Relaxed structures: LaAlO3

In LaAlO3, every La atom was replaced by Sb, Nd or Bi. Each began in the structure of LaAlO3, and the atoms and the lattice relaxed within its symmetry.

SbAlO3 (R-3c), unstable to distortion according to a learned potential, relaxed in PBE (VASP):
{"group": "R-3c", "cell": {"a": 5.36, "c": 12.948}, "sites": [["Al", "6b", 0, 0, 0], ["O", "18e", 0, 0.428, 0.75], ["Sb", "6a", 0, 0, 0.25]]}

NdAlO3 (R-3c), held on the lattice of LaAlO3, spin-polarized, relaxed in PBE (VASP):
{"group": "R-3c", "cell": {"a": 5.411, "c": 13.187}, "sites": [["Al", "6b", 0, 0, 0], ["Nd", "6a", 0, 0, 0.25], ["O", "18e", 0, 0.4445, 0.75]]}
